Relaxed structures: Si3N4

Biaxial strain was applied to Si3N4 in the (111) plane. Positive strain is tensile. The atoms and the rest of the lattice relaxed, so that the only stress is the imposed one.

Si3N4 (I-43d), +0.5% biaxial strain in the (111) plane, relaxed in PBE (VASP):
{"group": "R3c", "cell": {"a": 9.221, "c": 5.607}, "sites": [["N", "6a", 0, 0, 0.4363], ["N", "18b", 0.1456, 0.3544, 0.8546], ["Si", "18b", 0.1665, 0.4586, 0.5833]]}

Si3N4 (I-43d), +1% biaxial strain in the (111) plane, relaxed in PBE (VASP):
{"group": "R3c", "cell": {"a": 9.267, "c": 5.596}, "sites": [["N", "6a", 0, 0, 0.4355], ["N", "18b", 0.1455, 0.3546, 0.855], ["Si", "18b", 0.1664, 0.4589, 0.5832]]}

Si3N4 (I-43d), +1% biaxial strain in the (111) plane, other dimensions held, relaxed in PBE (VASP):
{"group": "R3c", "cell": {"a": 9.267, "c": 5.619}, "sites": [["N", "6a", 0, 0, 0.4353], ["N", "18b", 0.1454, 0.3547, 0.855], ["Si", "18b", 0.1665, 0.4588, 0.5833]]}
